Crystal record: Sc3Ga2Al3N8 (Cmm2)

The starting structure is that of GaAl3N4 (P-43m), with half of the Al replaced by Sc in one ordered arrangement.

The geometry is from r2SCAN (VASP, 520 eV cutoff) under symmetry constraints. Single-point runs followed with the hybrid PBEsol0 (VASP). Values from PBEsol (VASP) follow a separate relaxation.

Computing times, on virtual CPUs of a shared Intel Xeon server
Method | k-points | One run
r2SCAN (VASP) | 6×6×3 | not given
PBEsol (VASP) | 6×6×3 | not given
rSCAN (GPAW) | 6×6×3 | 35 min on 8 CPUs
PBEsol0 (VASP) | 4×4×2 | not given
One run is the wall time to compute the 16-atom cell from scratch, at fixed geometry with those k-points, plus any analysis of its bands, orbitals and charges, which differs between methods.

The crystal is orthorhombic (Cmm2). Its primitive cell in POSCAR format:
Sc3Ga2Al3N8
1.0
3.2449 -3.2403 0
3.2449 3.2403 0
0 0 9.2315
N Al Sc Ga
8 3 3 2
Direct
0.7599 0.7599 0.3528
0.2401 0.2401 0.3528
0.2579 0.7421 0.1323
0.7421 0.2579 0.1323
0.742 0.742 0.8984
0.258 0.258 0.8984
0.2392 0.7608 0.6168
0.7608 0.2392 0.6168
0 0.5 0.2423
0.5 0 0.2423
0.5 0.5 0.0148
0 0.5 0.7574
0.5 0 0.7574
0.5 0.5 0.4858
0 0 0.0158
0 0 0.4835

Sc has 4 N at 2.08 to 2.09 Å; Al has 4 N at 1.90 to 1.92 Å; Ga has 4 N at 1.97 to 1.99 Å.

At 0 K, the machine-learned potential PET-OMAD-S finds no imaginary vibration in a supercell of 64 atoms.

Property | r2SCAN | PBEsol0 | PBEsol
Band gap (eV) | 3.08 | 4.51 | 2.59
Formation energy (eV/atom) | −1.421 | n/a | −1.295
Volume per atom (Å³) | 12.13 | n/a | 12.05
Harmonic-mean electron mass (m_e) | 0.482 | n/a | 0.455

In r2SCAN the gap is direct; the valence edge is mainly N p.